Relaxed structures: PtSe2

In PtSe2, one Pt atom in 9 was replaced by Cd, Te or Au. All runs used one cell of 27 atoms, in which the atoms and the lattice relaxed.

Cd substituting for Pt in PtSe2 (P-3m1), 1 in 9, relaxed in r2SCAN+D3(BJ) (VASP):
{"group": "R-3m", "cell": {"a": 11.317, "c": 15.167}, "sites": [["Cd", "3a", 0, 0, 0], ["Pt", "6c", 0, 0, 0.3309], ["Pt", "18f", 0, 0.3351, 0], ["Se", "18h", 0.0921, 0.546, 0.7562], ["Se", "18h", 0.1097, 0.2193, 0.4167], ["Se", "18h", 0.1103, 0.5551, 0.4184]]}

Cd substituting for Pt in PtSe2 (P-3m1), 1 in 9, relaxed in rev-vdW-DF2 (VASP):
{"group": "R-3m", "cell": {"a": 11.435, "c": 14.924}, "sites": [["Cd", "3a", 0, 0, 0], ["Pt", "6c", 0, 0, 0.3304], ["Pt", "18f", 0, 0.3351, 0], ["Se", "18h", 0.0922, 0.5461, 0.7578], ["Se", "18h", 0.1096, 0.2191, 0.4183], ["Se", "18h", 0.1103, 0.5551, 0.4207]]}

Cd substituting for Pt in PtSe2 (P-3m1), 1 in 9, relaxed in SCAN+rVV10 (VASP):
{"group": "R-3m", "cell": {"a": 11.259, "c": 15.352}, "sites": [["Cd", "3a", 0, 0, 0], ["Pt", "6c", 0, 0, 0.3307], ["Pt", "18f", 0, 0.3353, 0], ["Se", "18h", 0.091, 0.5455, 0.7548], ["Se", "18h", 0.1096, 0.2192, 0.4147], ["Se", "18h", 0.1101, 0.555, 0.4164]]}

Te substituting for Pt in PtSe2 (P-3m1), 1 in 9, relaxed in r2SCAN+D3(BJ) (VASP):
{"group": "R-3m", "cell": {"a": 11.214, "c": 16.183}, "sites": [["Pt", "6c", 0, 0, 0.3312], ["Pt", "18f", 0, 0.3357, 0], ["Se", "18h", 0.0915, 0.5457, 0.7554], ["Se", "18h", 0.1101, 0.2203, 0.4129], ["Se", "18h", 0.111, 0.5555, 0.4148], ["Te", "3a", 0, 0, 0]]}

Te substituting for Pt in PtSe2 (P-3m1), 1 in 9, relaxed in rev-vdW-DF2 (VASP):
{"group": "R-3m", "cell": {"a": 11.411, "c": 15.257}, "sites": [["Pt", "6c", 0, 0, 0.3306], ["Pt", "18f", 0, 0.3359, 0], ["Se", "18h", 0.0907, 0.5453, 0.7596], ["Se", "18h", 0.1099, 0.2199, 0.4174], ["Se", "18h", 0.111, 0.2219, 0.7529], ["Te", "3a", 0, 0, 0]]}

Te substituting for Pt in PtSe2 (P-3m1), 1 in 9, relaxed in SCAN+rVV10 (VASP):
{"group": "R-3m", "cell": {"a": 11.132, "c": 16.775}, "sites": [["Pt", "6c", 0, 0, 0.3315], ["Pt", "18f", 0, 0.3359, 0], ["Se", "18h", 0.0896, 0.5448, 0.7525], ["Se", "18h", 0.1102, 0.2204, 0.4095], ["Se", "18h", 0.1109, 0.5555, 0.4112], ["Te", "3a", 0, 0, 0]]}

Au substituting for Pt in PtSe2 (P-3m1), 1 in 9, relaxed in r2SCAN+D3(BJ) (VASP):
{"group": "R-3m", "cell": {"a": 11.283, "c": 15.088}, "sites": [["Au", "3a", 0, 0, 0], ["Pt", "6c", 0, 0, 0.3339], ["Pt", "18f", 0, 0.3345, 0], ["Se", "18h", 0.1022, 0.5511, 0.7539], ["Se", "18h", 0.1106, 0.5553, 0.0856], ["Se", "18h", 0.1108, 0.2217, 0.7514]]}

Au substituting for Pt in PtSe2 (P-3m1), 1 in 9, relaxed in rev-vdW-DF2 (VASP):
{"group": "R-3m", "cell": {"a": 11.417, "c": 14.736}, "sites": [["Au", "3a", 0, 0, 0], ["Pt", "6c", 0, 0, 0.3335], ["Pt", "18f", 0, 0.3344, 0], ["Se", "18h", 0.1015, 0.5508, 0.7562], ["Se", "18h", 0.1107, 0.5553, 0.0877], ["Se", "18h", 0.111, 0.2219, 0.7539]]}

Au substituting for Pt in PtSe2 (P-3m1), 1 in 9, relaxed in SCAN+rVV10 (VASP):
{"group": "R-3m", "cell": {"a": 11.189, "c": 15.565}, "sites": [["Au", "3a", 0, 0, 0], ["Pt", "6c", 0, 0, 0.3339], ["Pt", "18f", 0, 0.3344, 0], ["Se", "18h", 0.1031, 0.5515, 0.7507], ["Se", "18h", 0.1107, 0.5553, 0.0824], ["Se", "18h", 0.1108, 0.2215, 0.7484]]}
